Relaxed structures: SiGeO4

In SiGeO4, every Ge atom was replaced by Ti or Hf. Each began in the structure of SiGeO4, and the atoms and the lattice relaxed within its symmetry.

TiSiO4 (Cmmm), held on the lattice of SiGeO4, relaxed in PBE (VASP):
{"group": "Cmmm", "cell": {"a": 6.126, "b": 6.202, "c": 2.801}, "sites": [["O", "4g", 0.2117, 0.5, 0], ["O", "4j", 0, 0.1845, 0.5], ["Si", "2a", 0, 0, 0], ["Ti", "2c", 0, 0.5, 0.5]]}
